Relaxed structures: InGaS3

In InGaS3, one In atom in 6 (4-fold site) was replaced by Sn or Pb. All runs used one cell of 30 atoms, in which the atoms and the lattice relaxed.

InGaS3 (P1), relaxed in PBE (GPAW):
30
Lattice="1.6866 -3.8069 -7.1823 8.0485 5.7138 0.1377 8.0455 -5.7095 0.1384" pbc="T T T"
S 4.368 -3.807 -6.193
S 12.415 -5.709 -6.054
S 12.416 -1.901 -6.055
Ga 7.998 -5.709 -5.577
Ga 7.999 -1.901 -5.577
S 9.375 0.003 -5.55
S 9.373 -7.613 -5.55
S 9.374 -3.805 -5.55
Ga 16.045 -3.803 -5.439
Ga 3.72 -1.903 -4.77
Ga 11.767 -3.805 -4.632
Ga 11.768 0.003 -4.632
S 6.24 -5.709 -3.991
S 6.241 -1.901 -3.991
S 14.288 -3.803 -3.853
S 3.501 0.001 -3.107
S 11.548 -1.901 -2.968
S 11.549 1.907 -2.969
In 5.981 -3.805 -2.077
S 8.557 -3.805 -2.076
In 5.982 0.002 -2.078
S 8.558 0.003 -2.077
S 8.559 3.81 -2.077
In 14.028 -1.899 -1.94
In 1.704 0 -1.249
In 9.751 -1.901 -1.11
In 9.752 1.906 -1.111
S 5.269 -1.901 -0.494
S 5.27 1.906 -0.494
S 13.316 0.005 -0.356

Sn substituting for In (4-fold site) in InGaS3 (P1), 1 in 6, relaxed in PBE (GPAW):
30
Lattice="1.7031 -3.7351 -7.0655 8.6029 5.5944 0.2532 8.6094 -5.6038 0.2511" pbc="T T T"
S 4.499 -3.74 -5.992
S 13.036 -1.868 -5.877
S 13.1 -5.612 -5.794
Ga 8.471 -5.593 -5.357
S 9.893 -3.735 -5.363
Ga 8.455 -1.886 -5.36
S 9.878 -7.47 -5.339
S 9.855 -0.006 -5.338
Ga 17.058 -3.739 -5.115
Ga 3.537 -1.854 -4.701
Ga 12.158 -3.774 -4.436
Ga 12.109 0.005 -4.442
S 6.714 -5.579 -3.844
S 6.709 -1.895 -3.834
S 15.271 -3.733 -3.637
S 3.747 -0.019 -2.973
S 12.369 -1.862 -2.78
S 12.302 1.862 -2.708
In 6.448 0 -2.029
In 6.702 -3.736 -1.943
S 9.261 -3.748 -1.886
In 15.086 -1.88 -1.781
S 9.137 0.005 -1.834
S 9.147 3.725 -1.813
In 1.933 -0.011 -1.207
Sn 10.473 1.857 -1.069
In 10.544 -1.856 -1.012
S 5.76 -1.896 -0.399
S 5.717 1.864 -0.394
S 14.361 0.007 -0.161

Pb substituting for In (4-fold site) in InGaS3 (P1), 1 in 6, spin-polarized, relaxed in PBE (GPAW):
30
Lattice="1.6612 -3.8169 -7.2799 8.0196 5.7257 0.163 8.0184 -5.7241 0.1621" pbc="T T T"
S 4.329 -3.836 -6.336
S 12.352 -5.704 -6.094
S 12.475 -1.921 -5.873
Ga 7.963 -5.719 -5.666
S 9.327 -7.636 -5.621
S 9.351 -3.811 -5.612
Ga 7.964 -1.912 -5.648
S 9.342 -0.004 -5.634
Ga 15.968 -3.818 -5.495
Ga 3.762 -1.921 -4.899
Ga 11.756 -3.827 -4.558
Ga 11.765 0.018 -4.64
S 6.203 -1.914 -4.062
S 6.232 -5.694 -4.032
S 14.253 -3.836 -3.839
S 3.47 -0.02 -3.14
S 11.516 1.919 -3.073
S 11.48 -1.896 -2.898
S 8.46 -0.096 -2.179
S 8.443 3.894 -2.199
In 5.962 -3.813 -2.114
S 8.528 -3.792 -2.089
In 5.908 -0.01 -2.075
In 13.912 -1.895 -1.895
In 1.649 0.002 -1.28
In 9.687 -1.904 -1.044
Pb 9.688 1.908 -1.043
S 5.236 -1.931 -0.494
S 5.261 1.903 -0.474
S 13.246 0.033 -0.319
